SbGaNP (R3m)

SbGaNP was modelled from InGaNAs (R3m; itself made from InAs by substitution) by replacing As by P, then replacing In by Sb.

How was it computed?
Our DFT code relaxed the cell in PBEsol, with our DFT code's soft PAW datasets, plane waves to 420 eV, Gaussian smearing of 0.1 eV. That geometry also served for the hybrid HSE06+SOC (our DFT code). A copy was also relaxed with the machine-learned potential SevenNet-l3i5 and r2SCAN (our DFT code).

Computing times, on virtual CPUs of a shared Intel Xeon (Granite Rapids) server
Method | k-points | One run
PBEsol (our DFT code) | 11×11×11 | 1.9 min on 1 CPU
r2SCAN (our DFT code) | 11×11×11 | 1.7 min on 1 CPU
HSE06+SOC (our DFT code) | 6×6×6 | 4.3 min on 4 CPUs
SevenNet-l3i5 | n/a | under 1 s on 1 CPU
One run is the wall time to compute the 4-atom cell from scratch, at fixed geometry with those k-points, plus any analysis of its bands, orbitals and charges, which differs between methods.

The cell's proportions changed by 42% as it relaxed. A machine-learned potential finds that this structure, once disturbed, distorts and gains at least 7 meV per atom. The formation energy's elemental references include orthorhombic P.

Where are the atoms?
The crystal is trigonal, R3m (No. 160, hexagonal axes), with a = 3.373 Å, c = 24.837 Å. Its sites are N 3a (0, 0, 0.9711); Ga 3a (0, 0, 0.6336); P 3a (0, 0, 0.5204); Sb 3a (0, 0, 0.1248). Ga has 3 N at 1.95 Å; Sb has 3 P at 2.49 Å.

What does the calculation predict?
Property | PBEsol | HSE06+SOC | SevenNet-l3i5 | r2SCAN
Band gap (eV) | 0.08 | 0.39 | n/a | 0.44
Formation energy (eV/atom) | 0.171 | n/a | 0.139 | 0.155
Volume per atom (Å³) | 20.39 | n/a | 22.41 | 21.57
Harmonic-mean electron mass (m_e) | n/a | n/a | n/a | 0.721
Highest TO phonon at Γ (cm⁻¹) | 536 | n/a | 472 | 533

What is known of its stability?
At 0 K, PBEsol finds it unstable against strain, though PBEsol in the program VASP finds no imaginary vibration at the zone centre. In PBEsol it is unstable against its elements.